Relaxed structures: In3Al3As5Sb

In In3Al3As5Sb, a fraction x of the As atoms was replaced by N. Every composition used one cell of 12 atoms with 5 of these sites, and the atoms and the lattice relaxed.

In3Al3As5Sb (Cm), relaxed in r2SCAN:
{"group": "Cm", "cell": {"a": 13.929, "b": 4.223, "c": 11.965, "beta": 115.15}, "sites": [["Al", "2a", 0.0003, 0.5, 0.8724], ["Al", "2a", 0.1676, 0, 0.7174], ["Al", "2a", 0.3305, 0.5, 0.0179], ["As", "2a", 0.0102, 0, 0.5193], ["As", "2a", 0.1611, 0.5, 0.8284], ["As", "2a", 0.1713, 0.5, 0.3369], ["As", "2a", 0.3315, 0, 0.6837], ["As", "2a", 0.4923, 0.5, 0.9809], ["In", "2a", 0.0064, 0.5, 0.387], ["In", "2a", 0.157, 0, 0.2003], ["In", "2a", 0.3357, 0.5, 0.5538], ["Sb", "2a", 0.3361, 0, 0.152]]}

In3Al3As5Sb (Cm), relaxed in PBEsol:
{"group": "Cm", "cell": {"a": 13.899, "b": 4.215, "c": 11.919, "beta": 115.16}, "sites": [["Al", "2a", 0.1696, 0, 0.982], ["Al", "2a", 0.3324, 0.5, 0.2825], ["Al", "2a", 0.4994, 0, 0.1273], ["As", "2a", 0.0075, 0, 0.0189], ["As", "2a", 0.1684, 0.5, 0.3165], ["As", "2a", 0.3288, 0, 0.6631], ["As", "2a", 0.3391, 0, 0.1719], ["As", "2a", 0.4902, 0.5, 0.4812], ["In", "2a", 0.1642, 0, 0.4462], ["In", "2a", 0.343, 0.5, 0.7996], ["In", "2a", 0.4935, 0, 0.613], ["Sb", "2a", 0.1639, 0.5, 0.8477]]}

In3Al3As3N2Sb (Cm), relaxed in PBEsol:
{"group": "Cm", "cell": {"a": 12.994, "b": 3.904, "c": 10.922, "beta": 114.15}, "sites": [["Al", "2a", 0.1945, 0, 0.0262], ["Al", "2a", 0.335, 0.5, 0.2495], ["Al", "2a", 0.4675, 0, 0.1326], ["As", "2a", 0.1681, 0.5, 0.3045], ["As", "2a", 0.4908, 0.5, 0.4716], ["As", "2a", 0.4991, 0.5, 0.0163], ["In", "2a", 0.1916, 0, 0.4697], ["In", "2a", 0.3403, 0.5, 0.7686], ["In", "2a", 0.4763, 0, 0.6173], ["N", "2a", 0.3308, 0, 0.6635], ["N", "2a", 0.338, 0, 0.1738], ["Sb", "2a", 0.168, 0.5, 0.8564]]}

In3Al3As2N3Sb (Cm), relaxed in PBEsol:
{"group": "Cm", "cell": {"a": 12.681, "b": 3.697, "c": 10.841, "beta": 115.82}, "sites": [["Al", "2a", 0.0002, 0.5, 0.9122], ["Al", "2a", 0.1373, 0, 0.6826], ["Al", "2a", 0.3535, 0.5, 0.0037], ["As", "2a", 0.1526, 0.5, 0.8314], ["As", "2a", 0.33, 0, 0.6794], ["In", "2a", 0.0325, 0.5, 0.4108], ["In", "2a", 0.1389, 0, 0.2126], ["In", "2a", 0.3411, 0.5, 0.5161], ["N", "2a", 0.0128, 0, 0.5093], ["N", "2a", 0.167, 0.5, 0.3356], ["N", "2a", 0.4964, 0.5, 0.992], ["Sb", "2a", 0.3375, 0, 0.1642]]}

In3Al3AsN4Sb (Cm), relaxed in PBEsol:
{"group": "Cm", "cell": {"a": 12.367, "b": 3.339, "c": 10.476, "beta": 114.02}, "sites": [["Al", "2a", 0.1676, 0, 0.0768], ["Al", "2a", 0.3665, 0.5, 0.2712], ["Al", "2a", 0.4651, 0, 0.0925], ["As", "2a", 0.1699, 0.5, 0.2845], ["In", "2a", 0.1674, 0, 0.4915], ["In", "2a", 0.3654, 0.5, 0.7977], ["In", "2a", 0.4745, 0, 0.5799], ["N", "2a", 0.3421, 0, 0.6615], ["N", "2a", 0.3499, 0, 0.17], ["N", "2a", 0.4785, 0.5, 0.4543], ["N", "2a", 0.4921, 0.5, 0.0182], ["Sb", "2a", 0.1611, 0.5, 0.8519]]}

In3Al3N5Sb (Cm), relaxed in PBEsol:
{"group": "Cm", "cell": {"a": 11.276, "b": 3.447, "c": 10.114, "beta": 114.19}, "sites": [["Al", "2a", 0.1671, 0, 0.0473], ["Al", "2a", 0.3326, 0.5, 0.2808], ["Al", "2a", 0.4916, 0, 0.1371], ["In", "2a", 0.1668, 0, 0.4321], ["In", "2a", 0.3767, 0.5, 0.7935], ["In", "2a", 0.4832, 0, 0.5753], ["N", "2a", 0.002, 0, 0.0493], ["N", "2a", 0.1669, 0.5, 0.2962], ["N", "2a", 0.3274, 0, 0.6447], ["N", "2a", 0.3407, 0, 0.1887], ["N", "2a", 0.4829, 0.5, 0.4518], ["Sb", "2a", 0.1622, 0.5, 0.8534]]}
